Pb4TeSeS2 (Fmm2)

This crystal was derived from In4TeSeS2 (Fmm2; itself made from InTe by substitution) by replacing In by Pb.

We optimised the atoms and lattice with plane-wave PBEsol in VASP, keeping the symmetry. For comparison we relaxed it with the machine-learned potential SevenNet-0.

Computing times, on virtual CPUs of a shared server
Method | k-points | One run
PBEsol (VASP) | 7×7×7 | 2.8 min on 4 CPUs
SevenNet-0 | n/a | under 1 s on 1 CPU
One run is the wall time to compute the 8-atom cell from scratch, at fixed geometry with those k-points, plus any analysis of its bands, orbitals and charges, which differs between methods.

The cell's proportions changed by 51% as it relaxed. A machine-learned potential finds that this structure, once disturbed, distorts and gains at least 130 meV per atom. The density of states is a broadened average over interpolated bands, and can be 20% or more from the value at the Fermi level itself. The orbitals' densities at the program's own Fermi level add up to more than the PBEsol density of states. Two such values in three are over 10% too low, and some by half. The formation energy's elemental references include the S8 molecule.

data_Pb4TeSeS2
_symmetry_space_group_name_H-M 'Fmm2'
_symmetry_Int_Tables_number 42
_cell_length_a 7.391
_cell_length_b 9.43
_cell_length_c 14.04
_cell_angle_alpha 90
_cell_angle_beta 90
_cell_angle_gamma 90
loop_
_atom_site_label
_atom_site_fract_x
_atom_site_fract_y
_atom_site_fract_z
S1 0 0.2062 0.0413
Se1 0 0 0.6927
Pb1 0.25 0.25 0.2053
Pb2 0.2645 0 0.0041
Te1 0 0 0.3058

Property | Method and value
Formation energy (eV/atom) | PBEsol gives −0.315, SevenNet-0 gives −0.378
Volume per atom (Å³) | PBEsol gives 30.58, SevenNet-0 gives 33.18
Density of states at E_F (states/eV per atom) | PBEsol gives 0.01

It has no band gap in PBEsol.

At 0 K, SevenNet-0 finds it unstable, with imaginary vibration at the zone centre (down to 37i cm⁻¹).